Relaxed structures: SiGe

A uniaxial stress strained SiGe along [100]. Positive strain is tensile. Indices refer to the conventional cell of the ordered crystal (Cm). On the hexagonal axes of the simpler crystal in which Si and Ge aren't told apart, [100] is of the type <10-12>. The atoms and the rest of the lattice relaxed, so that the only stress is the imposed one.

SiGe (Cm), -3% uniaxial strain along [100], relaxed in LDA (GPAW):
{"group": "Cm", "cell": {"a": 14.039, "b": 3.905, "c": 9.375, "beta": 106.02}, "sites": [["Ge", "2a", 0.0902, 0.5, 0.7406], ["Ge", "2a", 0.1308, 0, 0.201], ["Ge", "2a", 0.2028, 0, 0.4684], ["Ge", "2a", 0.258, 0, 0.0714], ["Ge", "2a", 0.4227, 0.5, 0.4077], ["Ge", "2a", 0.4635, 0, 0.8709], ["Si", "2a", 0.033, 0.5, 0.1331], ["Si", "2a", 0.0763, 0, 0.5916], ["Si", "2a", 0.2449, 0.5, 0.9219], ["Si", "2a", 0.3002, 0.5, 0.5392], ["Si", "2a", 0.3666, 0.5, 0.7963], ["Si", "2a", 0.4108, 0, 0.2579]]}

SiGe (Cm), -1.5% uniaxial strain along [100], relaxed in LDA (GPAW):
{"group": "Cm", "cell": {"a": 14.255, "b": 3.895, "c": 9.329, "beta": 105.99}, "sites": [["Ge", "2a", 0.0906, 0.5, 0.7419], ["Ge", "2a", 0.1306, 0, 0.2], ["Ge", "2a", 0.2026, 0, 0.4685], ["Ge", "2a", 0.2583, 0, 0.0727], ["Ge", "2a", 0.4232, 0.5, 0.4091], ["Ge", "2a", 0.4634, 0, 0.8699], ["Si", "2a", 0.0328, 0.5, 0.1332], ["Si", "2a", 0.0765, 0, 0.5912], ["Si", "2a", 0.2449, 0.5, 0.9214], ["Si", "2a", 0.3, 0.5, 0.5383], ["Si", "2a", 0.3663, 0.5, 0.7964], ["Si", "2a", 0.4109, 0, 0.2574]]}

SiGe (Cm), +1.5% uniaxial strain along [100], relaxed in LDA (GPAW):
{"group": "Cm", "cell": {"a": 14.69, "b": 3.879, "c": 9.241, "beta": 106.02}, "sites": [["Ge", "2a", 0.091, 0.5, 0.7438], ["Ge", "2a", 0.1304, 0, 0.1986], ["Ge", "2a", 0.2024, 0, 0.4693], ["Ge", "2a", 0.2587, 0, 0.0746], ["Ge", "2a", 0.4237, 0.5, 0.4111], ["Ge", "2a", 0.4632, 0, 0.8683], ["Si", "2a", 0.0326, 0.5, 0.1338], ["Si", "2a", 0.0765, 0, 0.59], ["Si", "2a", 0.2447, 0.5, 0.9201], ["Si", "2a", 0.2998, 0.5, 0.537], ["Si", "2a", 0.3661, 0.5, 0.7971], ["Si", "2a", 0.4108, 0, 0.2562]]}

SiGe (Cm), +3% uniaxial strain along [100], relaxed in LDA (GPAW):
{"group": "Cm", "cell": {"a": 14.907, "b": 3.872, "c": 9.199, "beta": 106.08}, "sites": [["Ge", "2a", 0.0912, 0.5, 0.7446], ["Ge", "2a", 0.1303, 0, 0.198], ["Ge", "2a", 0.2024, 0, 0.4699], ["Ge", "2a", 0.2588, 0, 0.0754], ["Ge", "2a", 0.4239, 0.5, 0.4119], ["Ge", "2a", 0.4632, 0, 0.8676], ["Si", "2a", 0.0326, 0.5, 0.1342], ["Si", "2a", 0.0765, 0, 0.5894], ["Si", "2a", 0.2446, 0.5, 0.9194], ["Si", "2a", 0.2997, 0.5, 0.5364], ["Si", "2a", 0.3661, 0.5, 0.7976], ["Si", "2a", 0.4108, 0, 0.2555]]}

SiGe (Cm), +3% uniaxial strain along [100], other dimensions held, relaxed in LDA (GPAW):
{"group": "Cm", "cell": {"a": 14.907, "b": 3.885, "c": 9.303, "beta": 106.44}, "sites": [["Ge", "2a", 0.091, 0.5, 0.7442], ["Ge", "2a", 0.1305, 0, 0.1984], ["Ge", "2a", 0.2022, 0, 0.4696], ["Ge", "2a", 0.2586, 0, 0.0749], ["Ge", "2a", 0.4236, 0.5, 0.4115], ["Ge", "2a", 0.4634, 0, 0.8681], ["Si", "2a", 0.0324, 0.5, 0.134], ["Si", "2a", 0.0766, 0, 0.5896], ["Si", "2a", 0.2448, 0.5, 0.9196], ["Si", "2a", 0.3, 0.5, 0.5369], ["Si", "2a", 0.3659, 0.5, 0.7974], ["Si", "2a", 0.4109, 0, 0.2557]]}
